Relaxed structures: TaSi2

In TaSi2, every Ta atom was replaced by Ti, V or Mo. Each began in the structure of TaSi2, and the atoms and the lattice relaxed within its symmetry.

MoSi2 (P6222), held on the lattice of TaSi2, relaxed in PBEsol (GPAW):
{"group": "P6_222", "cell": {"a": 4.77, "c": 6.562}, "sites": [["Mo", "3d", 0, 0.5, "1/6"], ["Si", "6j", 0.1642, 0.3284, 0.5]]}
